Monoclinic La3Y5O12 from first principles

This crystal was built from Y2O3 (Pnma) by replacing 37.5% of the Y by La in an ordered pattern.

VASP relaxed the cell in HSE06, with PBE PAW potentials (O, Y_sv, La), a 520 eV cutoff, Gaussian smearing of 0.02 eV, 25% exact exchange screened at 0.2 1/Å, and energies, forces and stresses corrected to twice the k-points along each axis by r2SCAN's change. A copy was also relaxed with r2SCAN (VASP).

Computing times, on virtual CPUs of a shared Intel Xeon server
Method | k-points | One run
HSE06 (VASP) | 2×4×1 | 11 min on 16 CPUs
r2SCAN (VASP) | 4×7×2 | 2.7 min on 12 CPUs
One run is the wall time to compute the 20-atom cell from scratch, at fixed geometry with those k-points, plus any analysis of its bands, orbitals and charges, which differs between methods. Semilocal runs correct the energies, forces and stresses of HSE06 (VASP) for a coarse k-mesh, and a single run's time leaves them out.

The HSE06 k-mesh is coarse, which can put its gap about 0.1 eV off.

The crystal is monoclinic (Pm). Its primitive cell in extended XYZ format, in Å:
20
Lattice="6.1019 0 0.0307 0 3.3958 0 0.0664 0 13.3695" pbc="T T T"
O 3.244 0.849 11.856
O 2.823 2.547 1.506
O 5.834 2.547 5.179
O 0.2 0.849 7.918
O 3.895 0.849 3.768
O 2.249 2.547 9.612
O 5.545 2.547 10.471
O 0.722 0.849 2.901
O 5.254 0.849 0.955
O 0.989 2.547 12.622
O 3.918 2.547 7.471
O 2.238 0.849 5.923
La 4.283 0.849 9.283
La 1.937 2.547 4.079
La 4.586 2.547 12.743
Y 4.97 2.547 2.717
Y 1.272 0.849 10.828
Y 4.661 0.849 5.978
Y 1.53 2.547 7.411
Y 1.53 0.849 0.781

Property | Method and value
Band gap (eV) | HSE06 gives 3.88, r2SCAN gives 2.88
Formation energy (eV/atom) | HSE06 gives −3.586, r2SCAN gives −3.756
Volume per atom (Å³) | HSE06 gives 13.85, r2SCAN gives 13.94

In HSE06 the gap is indirect; the conduction edge is mainly Y d and La d.

At 0 K, the machine-learned potential MACE-MPA-0 finds it unstable, with imaginary vibration in a supercell of 40 atoms (down to 29i cm⁻¹). Its HSE06 energy of mixing from Y2O3 and La2O3 in the Pnma structure is +25 meV/atom.